Relaxed structures: SnC

Films of SnC with (110) faces were cut to different thicknesses. Hydrogen caps every broken bond. The in-plane lattice was held at the bulk's, and all atoms relaxed.

The (110) surface of SnC (F-43m), 10.7 Å film, hydrogen-capped, relaxed in PBEsol (GPAW):
16
Lattice="5.0272 0 0 0 3.5548 0 0 0 24.7721" pbc="T T F"
H 4.766 0 6.527
H 1.906 1.777 7.09
Sn 3.763 0 7.947
C 2.545 1.777 7.994
C 5.015 0 9.715
Sn 1.244 1.777 9.725
Sn 3.759 0 11.495
C 2.501 1.777 11.499
C 5.014 0 13.273
Sn 1.246 1.777 13.277
Sn 3.757 0 15.047
C 2.501 1.777 15.057
C 0.031 0 16.778
Sn 1.249 1.777 16.825
H 4.42 0 17.682
H 2.253 1.777 18.245

The (110) surface of SnC (F-43m), 10.7 Å film, hydrogen-capped, relaxed in PBE (VASP):
16
Lattice="5.0982 0 0 0 3.605 0 0 0 24.7721" pbc="T T F"
H 4.81 0 6.448
H 1.952 1.802 7.039
Sn 3.813 0 7.89
C 2.584 1.802 7.942
C 5.087 0 9.678
Sn 1.261 1.802 9.691
Sn 3.814 0 11.483
C 2.537 1.802 11.488
C 5.087 0 13.284
Sn 1.265 1.802 13.289
Sn 3.81 0 15.081
C 2.538 1.802 15.094
C 0.035 0 16.83
Sn 1.264 1.802 16.882
H 4.501 0 17.733
H 2.261 1.802 18.324
